Relaxed structures: NiTi

Films of NiTi with (001) faces were cut to different thicknesses. Each has the bulk's composition, and bare surfaces. The in-plane lattice was held at the bulk's, and all atoms relaxed.

NiTi (P21/m), relaxed in r2SCAN (our DFT code):
{"group": "P2_1/m", "cell": {"a": 2.907, "b": 3.973, "c": 4.901, "beta": 107.14}, "sites": [["Ni", "2e", 0.4151, 0.75, 0.8294], ["Ti", "2e", 0.1416, 0.75, 0.2843]]}

The (001) surface of NiTi (P21/m), 4.6 Å film, relaxed in r2SCAN (our DFT code):
4
Lattice="2.9064 0 0 0 3.9739 0 0 0 15.6576" pbc="T T F"
Ti 1.436 0.993 6.582
Ni 2.889 2.98 7.045
Ni 2.889 0.993 8.612
Ti 1.436 2.98 9.076

The (001) surface of NiTi (P21/m), 4.6 Å film, relaxed in PBEsol (our DFT code):
4
Lattice="2.8829 0 0 0 3.9688 0 0 0 15.6576" pbc="T T F"
Ti 1.424 0.992 6.588
Ni 2.866 2.977 7.05
Ni 2.866 0.992 8.607
Ti 1.424 2.977 9.07

The (001) surface of NiTi (P21/m), 4.6 Å film, relaxed in LDA (SIESTA):
4
Lattice="2.8453 0 0 0 3.9361 0 0 0 15.6576" pbc="T T F"
Ti 1.406 0.984 6.597
Ni 2.828 2.952 7.049
Ni 2.828 0.984 8.609
Ti 1.406 2.952 9.06

The (001) surface of NiTi (P21/m), 9.3 Å film, relaxed in r2SCAN (our DFT code):
8
Lattice="2.9064 0 0 0 3.9739 0 0 0 20.3019" pbc="T T F"
Ti 1.453 0.993 6.562
Ni 2.906 2.98 7.026
Ni 2.903 0.993 8.61
Ti 1.447 2.98 9.142
Ti 2.861 0.993 11.16
Ni 1.405 2.98 11.692
Ni 1.402 0.993 13.276
Ti 2.855 2.98 13.74

The (001) surface of NiTi (P21/m), 9.3 Å film, relaxed in PBEsol (our DFT code):
8
Lattice="2.8829 0 0 0 3.9688 0 0 0 20.3019" pbc="T T F"
Ti 1.438 0.992 6.587
Ni 2.879 2.977 7.048
Ni 2.877 0.992 8.616
Ti 1.432 2.977 9.158
Ti 2.841 0.992 11.144
Ni 1.396 2.977 11.686
Ni 1.395 0.992 13.254
Ti 2.835 2.977 13.715

The (001) surface of NiTi (P21/m), 9.3 Å film, relaxed in LDA (SIESTA):
8
Lattice="2.8453 0 0 0 3.9361 0 0 0 20.3019" pbc="T T F"
Ti 1.424 0.984 6.62
Ni 0.001 2.952 7.077
Ni 2.842 0.984 8.634
Ti 1.414 2.952 9.172
Ti 2.803 0.984 11.13
Ni 1.375 2.952 11.668
Ni 1.371 0.984 13.225
Ti 2.794 2.952 13.682

The (001) surface of NiTi (P21/m), 13.9 Å film, relaxed in r2SCAN (our DFT code):
12
Lattice="2.9064 0 0 0 3.9739 0 0 0 24.9462" pbc="T T F"
Ti 1.453 0.993 6.545
Ni 2.906 2.98 7
Ni 2.904 0.993 8.583
Ti 1.449 2.98 9.121
Ti 2.875 0.993 11.146
Ni 1.419 2.98 11.668
Ni 1.418 0.993 13.278
Ti 2.869 2.98 13.8
Ti 1.388 0.993 15.826
Ni 2.84 2.98 16.363
Ni 2.838 0.993 17.946
Ti 1.385 2.98 18.401

The (001) surface of NiTi (P21/m), 13.9 Å film, relaxed in PBEsol (our DFT code):
12
Lattice="2.8829 0 0 0 3.9688 0 0 0 24.9462" pbc="T T F"
Ti 1.435 0.992 6.587
Ni 2.876 2.977 7.042
Ni 2.875 0.992 8.61
Ti 1.432 2.977 9.154
Ti 2.852 0.992 11.15
Ni 1.408 2.977 11.678
Ni 1.407 0.992 13.268
Ti 2.846 2.977 13.797
Ti 1.383 0.992 15.792
Ni 2.823 2.977 16.336
Ni 2.822 0.992 17.905
Ti 1.38 2.977 18.359

The (001) surface of NiTi (P21/m), 13.9 Å film, relaxed in LDA (SIESTA):
12
Lattice="2.8453 0 0 0 3.9361 0 0 0 24.9462" pbc="T T F"
Ti 1.423 0.984 6.641
Ni 0 2.952 7.095
Ni 2.845 0.984 8.65
Ti 1.419 2.952 9.192
Ti 2.815 0.984 11.158
Ni 1.389 2.952 11.687
Ni 1.389 0.984 13.26
Ti 2.808 2.952 13.788
Ti 1.359 0.984 15.755
Ni 2.779 2.952 16.297
Ni 2.778 0.984 17.852
Ti 1.355 2.952 18.305

The (001) surface of NiTi (P21/m), 18.6 Å film, relaxed in r2SCAN (our DFT code):
16
Lattice="2.9064 0 0 0 3.9739 0 0 0 29.5906" pbc="T T F"
Ti 1.453 0.993 6.525
Ni 2.905 2.98 6.981
Ni 2.903 0.993 8.563
Ti 1.448 2.98 9.102
Ti 2.871 0.993 11.125
Ni 1.415 2.98 11.646
Ni 1.414 0.993 13.251
Ti 2.867 2.98 13.782
Ti 1.407 0.993 15.808
Ni 2.86 2.98 16.34
Ni 2.859 0.993 17.945
Ti 1.403 2.98 18.466
Ti 2.826 0.993 20.488
Ni 1.37 2.98 21.027
Ni 1.368 0.993 22.61
Ti 2.821 2.98 23.066

The (001) surface of NiTi (P21/m), 18.6 Å film, relaxed in PBEsol (our DFT code):
16
Lattice="2.8829 0 0 0 3.9688 0 0 0 29.5906" pbc="T T F"
Ti 1.435 0.992 6.586
Ni 2.876 2.977 7.042
Ni 2.875 0.992 8.61
Ti 1.432 2.977 9.155
Ti 2.849 0.992 11.147
Ni 1.405 2.977 11.676
Ni 1.404 0.992 13.26
Ti 2.844 2.977 13.799
Ti 1.395 0.992 15.792
Ni 2.835 2.977 16.33
Ni 2.834 0.992 17.915
Ti 1.39 2.977 18.444
Ti 2.807 0.992 20.435
Ni 1.364 2.977 20.981
Ni 1.363 0.992 22.548
Ti 2.804 2.977 23.005

The (001) surface of NiTi (P21/m), 18.6 Å film, relaxed in LDA (SIESTA):
16
Lattice="2.8453 0 0 0 3.9361 0 0 0 29.5906" pbc="T T F"
Ti 1.425 0.984 6.658
Ni 0.002 2.952 7.114
Ni 0.001 0.984 8.668
Ti 1.422 2.952 9.211
Ti 2.823 0.984 11.175
Ni 1.397 2.952 11.705
Ni 1.396 0.984 13.274
Ti 2.816 2.952 13.812
Ti 1.368 0.984 15.779
Ni 2.788 2.952 16.317
Ni 2.786 0.984 17.885
Ti 1.361 2.952 18.416
Ti 2.762 0.984 20.38
Ni 1.337 2.952 20.922
Ni 1.336 0.984 22.476
Ti 2.758 2.952 22.932
